Relaxed structures: ScPd2In2

Films of ScPd2In2 with (0001) faces were cut to different thicknesses. Each has the bulk's composition, and bare surfaces. Indices refer to the conventional cell of the ordered crystal (P-3m1). The in-plane lattice was held at the bulk's, and all atoms relaxed.

ScPd2In2 (P-3m1), relaxed in PBEsol (Quantum ESPRESSO):
{"group": "P-3m1", "cell": {"a": 4.541, "c": 5.444}, "sites": [["In", "2d", "1/3", "2/3", 0.6449], ["Pd", "2d", "1/3", "2/3", 0.1475], ["Sc", "1a", 0, 0, 0]]}

ScPd2In2 (P-3m1), relaxed in MS-PBEl (VASP):
{"group": "P-3m1", "cell": {"a": 4.598, "c": 5.459}, "sites": [["In", "2d", "1/3", "2/3", 0.6444], ["Pd", "2d", "1/3", "2/3", 0.1473], ["Sc", "1a", 0, 0, 0]]}

The (0001) surface of ScPd2In2 (P-3m1), 5.5 Å film, relaxed in r2SCAN (VASP):
5
Lattice="4.5871 0 0 -2.2935 3.9725 0 0 0 16.8733" pbc="T T F"
In 2.294 1.324 6.582
Pd 0 2.648 7.506
Sc 0 0 8.437
Pd 2.294 1.324 9.367
In 0 2.648 10.291

The (0001) surface of ScPd2In2 (P-3m1), 5.5 Å film, relaxed in PBEsol (Quantum ESPRESSO):
5
Lattice="4.5409 0 0 -2.2704 3.9325 0 0 0 16.8733" pbc="T T F"
In 2.27 1.311 6.591
Pd 0 2.622 7.519
Sc 0 0 8.437
Pd 2.27 1.311 9.354
In 0 2.622 10.283

The (0001) surface of ScPd2In2 (P-3m1), 5.5 Å film, relaxed in MS-PBEl (VASP):
5
Lattice="4.5981 0 0 -2.299 3.982 0 0 0 16.8733" pbc="T T F"
In 2.299 1.327 6.607
Pd 0 2.655 7.497
Sc 0 0 8.437
Pd 2.299 1.327 9.376
In 0 2.655 10.267

The (0001) surface of ScPd2In2 (P-3m1), 10.9 Å film, relaxed in r2SCAN (VASP):
10
Lattice="4.5871 0 0 -2.2935 3.9725 0 0 0 22.3247" pbc="T T F"
In 2.294 1.324 6.571
Pd 0 2.648 7.599
Sc 0 0 8.34
Pd 2.294 1.324 9.312
In 0 2.648 10.32
In 2.294 1.324 12.005
Pd 0 2.648 13.013
Sc 0 0 13.985
Pd 2.294 1.324 14.725
In 0 2.648 15.754

The (0001) surface of ScPd2In2 (P-3m1), 10.9 Å film, relaxed in PBEsol (Quantum ESPRESSO):
10
Lattice="4.5409 0 0 -2.2704 3.9325 0 0 0 22.3247" pbc="T T F"
In 2.27 1.311 6.599
Pd 0 2.622 7.63
Sc 0 0 8.367
Pd 2.27 1.311 9.32
In 0 2.622 10.33
In 2.27 1.311 11.995
Pd 0 2.622 13.004
Sc 0 0 13.958
Pd 2.27 1.311 14.694
In 0 2.622 15.725

The (0001) surface of ScPd2In2 (P-3m1), 10.9 Å film, relaxed in MS-PBEl (VASP):
10
Lattice="4.5981 0 0 -2.299 3.982 0 0 0 22.3247" pbc="T T F"
In 2.299 1.327 6.577
Pd 0 2.655 7.603
Sc 0 0 8.354
Pd 2.299 1.327 9.317
In 0 2.655 10.315
In 2.299 1.327 12.01
Pd 0 2.655 13.008
Sc 0 0 13.97
Pd 2.299 1.327 14.721
In 0 2.655 15.748

The (0001) surface of ScPd2In2 (P-3m1), 16.4 Å film, relaxed in r2SCAN (VASP):
15
Lattice="4.5871 0 0 -2.2935 3.9725 0 0 0 27.7761" pbc="T T F"
In 2.294 1.324 6.549
Pd 0 2.648 7.581
Sc 0 0 8.322
Pd 2.294 1.324 9.282
In 0 2.648 10.329
In 2.294 1.324 11.966
Pd 0 2.648 13.057
Sc 0 0 13.888
Pd 2.294 1.324 14.719
In 0 2.648 15.81
In 2.294 1.324 17.447
Pd 0 2.648 18.494
Sc 0 0 19.454
Pd 2.294 1.324 20.195
In 0 2.648 21.227

The (0001) surface of ScPd2In2 (P-3m1), 16.4 Å film, relaxed in PBEsol (Quantum ESPRESSO):
15
Lattice="4.5409 0 0 -2.2704 3.9325 0 0 0 27.7761" pbc="T T F"
In 2.27 1.311 6.59
Pd 0 2.622 7.628
Sc 0 0 8.366
Pd 2.27 1.311 9.309
In 0 2.622 10.357
In 2.27 1.311 11.978
Pd 0 2.622 13.071
Sc 0 0 13.888
Pd 2.27 1.311 14.705
In 0 2.622 15.798
In 2.27 1.311 17.419
Pd 0 2.622 18.468
Sc 0 0 19.41
Pd 2.27 1.311 20.148
In 0 2.622 21.186

The (0001) surface of ScPd2In2 (P-3m1), 16.4 Å film, relaxed in MS-PBEl (VASP):
15
Lattice="4.5981 0 0 -2.299 3.982 0 0 0 27.7761" pbc="T T F"
In 2.299 1.327 6.616
Pd 0 2.655 7.642
Sc 0 0 8.42
Pd 2.299 1.327 9.334
In 0 2.655 10.36
In 2.299 1.327 11.993
Pd 0 2.655 13.062
Sc 0 0 13.888
Pd 2.299 1.327 14.714
In 0 2.655 15.784
In 2.299 1.327 17.417
Pd 0 2.655 18.442
Sc 0 0 19.356
Pd 2.299 1.327 20.134
In 0 2.655 21.16
